WMoPt2 (Cmmm)

The starting structure is a calculated one from the Alexandria database (agm003183288).

How was it computed?
Structure relaxed by r2SCAN in our DFT code. Relaxed separately: PBEsol (our DFT code).

Computing times, on virtual CPUs of a shared AMD EPYC server
Method | k-points | One run
r2SCAN (our DFT code) | 9×9×14 | 66 s on 1 CPU
PBEsol (our DFT code) | 9×9×14 | 36 s on 1 CPU
OFR2 (VASP) | 9×9×14 | not given
MS2 (VASP) | 9×9×14 | not given
HSE06 (our DFT code) | 7×7×11 | 41 s on 4 CPUs
HSE12 (our DFT code) | 7×7×11 | 66 s on 4 CPUs
RPA@r2SCAN (VASP) | n/a | not given
PBEsol+DMFT (w2dynamics) | 16×10×10 | not given
One run is the wall time to compute the 4-atom cell from scratch, at fixed geometry with those k-points, plus any analysis of its bands, orbitals and charges, which differs between methods. The RPA's time for a cell covers about twenty starts of its program, on the primitive cell and several k-meshes, which count as one run. DMFT's k-points and times are for primitive cells, which can have fewer atoms, and one run covers its bands and all the iterations of its loop.

The plasma energy is the unscreened one, from the bands' slopes on the Fermi surface, which was sampled on a fine grid of its own, and not on the k-mesh. It is not the plasmon's energy, which is shifted by transitions between bands. Among metals that have been measured, Drude fits to optical data mostly come within 10% of such values for simple and noble metals. They are up to about 40% lower for transition metals and their compounds, and lower still for strongly correlated ones. The mean over directions is a root mean square. Spin-orbit coupling can matter with Pt and W: in tests on metals with 5d elements, it lowered the plasma energy by 5% typically and 17% at most. The resistivity is only the part that phonons cause in a perfect, ordered crystal, by the Boltzmann equation with harmonic phonons and no thermal expansion. In tests, half of 74 compounds measured 1.1 to 2 times r2SCAN's value, or 1.2 to 2.1 times PBEsol's, in part from their defects. A quarter measured more, carbides often several times as much, and a few about a third less than was computed. Spin-orbit coupling is left out, and can matter with Pt or W: in tests with Ta, W, Re, Ir and Pt, leaving it out put the resistivity 4 to 36% low. The mean over directions is the inverse of the mean conductivity, and is near a polycrystal's value.

What does the calculation predict?
Method | Formation energy (eV/atom) | Volume per atom (Å³) | Resistivity from phonons at 300 K (mean over directions), in μΩ cm | Drude plasma energy (mean over directions), in eV
r2SCAN | −0.227 | 15.21 | n/a | 5.90
PBEsol | −0.256 | 14.99 | 22.9 | 5.91

It has no band gap in r2SCAN, and the states at the Fermi level are mainly Pt d, Mo d and W d. It has none in HSE06 or HSE12 either. Dynamical mean-field theory (PBEsol+DMFT in w2dynamics; U = 3.2 eV and J = 0.53 eV on Mo d) describes the paramagnet at 600 K. Such results depend on U and J. The paramagnet is a Fermi liquid. It has a mass enhancement of 1.1 and no large unscreened d moment.

What is known of its stability?
At 0 K, r2SCAN finds an imaginary vibration in a supercell of 864 atoms, which may only come from too few k-points, though PBEsol finds no imaginary vibration in a supercell of 180 atoms. The RPA's numerical error is about 5 meV per atom in a crystal with a clear gap and 15 in one without, or at times three times that, so it doesn't resolve smaller differences. In RPA@r2SCAN (VASP), at the r2SCAN geometry, this crystal's formation energy from the elements is −0.255 eV/atom.

Where are the atoms?
data_WMoPt2
_symmetry_space_group_name_H-M 'Cmmm'
_symmetry_Int_Tables_number 65
_cell_length_a 5.426
_cell_length_b 8.272
_cell_length_c 2.712
_cell_angle_alpha 90
_cell_angle_beta 90
_cell_angle_gamma 90
loop_
_atom_site_label
_atom_site_fract_x
_atom_site_fract_y
_atom_site_fract_z
Mo1 0 0.5 0
W1 0 0 0
Pt1 0.25 0.25 0.5